Relaxed structures: ScGaP2O8

Biaxial strain was applied to ScGaP2O8 in the (001) plane. Positive strain is tensile. The atoms and the rest of the lattice relaxed, so that the only stress is the imposed one.

ScGaP2O8 (P-4), -2% biaxial strain in the (001) plane, relaxed in PBEsol:
{"group": "P-4", "cell": {"a": 5.068, "c": 7.817}, "sites": [["Ga", "1a", 0, 0, 0], ["O", "4h", 0.1245, 0.2799, 0.8765], ["O", "4h", 0.2183, 0.6179, 0.6527], ["P", "2g", 0, 0.5, 0.7661], ["Sc", "1d", 0.5, 0.5, 0.5]]}

ScGaP2O8 (P-4), -1% biaxial strain in the (001) plane, relaxed in PBEsol:
{"group": "P-4", "cell": {"a": 5.119, "c": 7.768}, "sites": [["Ga", "1a", 0, 0, 0], ["O", "4h", 0.1198, 0.2801, 0.8772], ["O", "4h", 0.2182, 0.6132, 0.6523], ["P", "2g", 0, 0.5, 0.7663], ["Sc", "1d", 0.5, 0.5, 0.5]]}

ScGaP2O8 (P-4), +1% biaxial strain in the (001) plane, relaxed in PBEsol:
{"group": "P-4", "cell": {"a": 5.223, "c": 7.673}, "sites": [["Ga", "1a", 0, 0, 0], ["O", "4h", 0.1103, 0.2805, 0.8788], ["O", "4h", 0.2179, 0.6035, 0.6516], ["P", "2g", 0, 0.5, 0.7667], ["Sc", "1d", 0.5, 0.5, 0.5]]}

ScGaP2O8 (P-4), +2% biaxial strain in the (001) plane, relaxed in PBEsol:
{"group": "P-4", "cell": {"a": 5.275, "c": 7.625}, "sites": [["Ga", "1a", 0, 0, 0], ["O", "4h", 0.1053, 0.2807, 0.8796], ["O", "4h", 0.2177, 0.5985, 0.6512], ["P", "2g", 0, 0.5, 0.7668], ["Sc", "1d", 0.5, 0.5, 0.5]]}

ScGaP2O8 (P-4), +2% biaxial strain in the (001) plane, other dimensions held, relaxed in PBEsol:
{"group": "P-4", "cell": {"a": 5.275, "c": 7.72}, "sites": [["Ga", "1a", 0, 0, 0], ["O", "4h", 0.1016, 0.2795, 0.8783], ["O", "4h", 0.219, 0.5946, 0.6518], ["P", "2g", 0, 0.5, 0.7665], ["Sc", "1d", 0.5, 0.5, 0.5]]}
